Relaxed structures: CdSeO3

The amount of N in CdSeO3 was varied, by putting it in place of one O atom (1-fold site) in cells of 40 and 20 atoms. In each cell the atoms and the lattice relaxed.

N substituting for O (1-fold site) in CdSeO3 (Pnma), 4.17% N, spin-polarized, relaxed in PBEsol (Quantum ESPRESSO):
40
Lattice="-6.2999 0 -5.3404 6.2759 0 -5.3116 -0.012 -8.0992 -5.326" pbc="T T T"
Se 0.206 -6.074 -13.258
O 1.085 -7.41 -12.568
O 1.085 -4.739 -12.568
O -2.087 -7.394 -11.366
O 4.194 -7.405 -11.366
O -2.087 -4.755 -11.366
Se -3.02 -6.074 -10.742
Se 3.271 -6.074 -10.743
Cd -0.033 -4.042 -10.646
O 2.023 -3.355 -9.938
N -5.761 -6.074 -9.673
O 0.542 -6.074 -9.593
O -2.635 -6.074 -9.065
O 3.711 -6.074 -9.079
O -1.105 -3.365 -8.697
O -1.115 -0.716 -8.67
Se -0.179 -2.038 -8.063
Cd 3.13 -8.097 -7.993
Cd 3.13 -4.051 -7.993
Cd -3.152 -4.02 -7.99
Cd 3.136 -0.029 -7.976
Se 0.158 -6.074 -7.913
O 1.091 -7.404 -7.31
O 1.091 -4.745 -7.31
O -3.747 -2.017 -6.912
O 2.541 -2.033 -6.898
O -0.593 -2.053 -6.389
O 5.695 -1.996 -6.375
O -2.082 -4.744 -6.054
Cd -0.015 -8.077 -5.32
Cd -0.015 -4.072 -5.32
Cd -0.021 -0.008 -5.32
Se -3.318 -2.031 -5.244
Se 2.97 -2.019 -5.23
O 2.05 -3.344 -4.598
O -4.238 -0.706 -4.612
O 2.035 -0.695 -4.612
O -1.093 -0.685 -3.371
O -1.103 -3.334 -3.344
Se -0.167 -2.012 -2.737

N substituting for O (1-fold site) in CdSeO3 (Pnma), 8.33% N, spin-polarized, relaxed in PBEsol (Quantum ESPRESSO):
20
Lattice="0.0251 0 5.334 6.2914 0 0.03 0 8.1141 0" pbc="T T T"
Cd 6.279 0.014 0.039
Cd 6.279 4.043 0.039
Se 2.986 6.086 0.109
O 2.059 4.763 0.734
O 2.059 7.409 0.734
N 0.532 2.029 0.973
O 3.681 2.029 1.597
O 5.215 4.763 2.018
O 5.215 7.408 2.018
Se 6.148 6.086 2.634
Se 0.264 2.029 2.707
Cd 3.173 4.084 2.678
Cd 3.173 8.087 2.678
O 1.144 0.69 3.382
O 1.144 3.367 3.382
O 2.578 6.086 3.774
O 5.745 6.086 4.314
O 4.227 0.705 4.633
O 4.227 3.352 4.633
Se 3.301 2.029 5.259
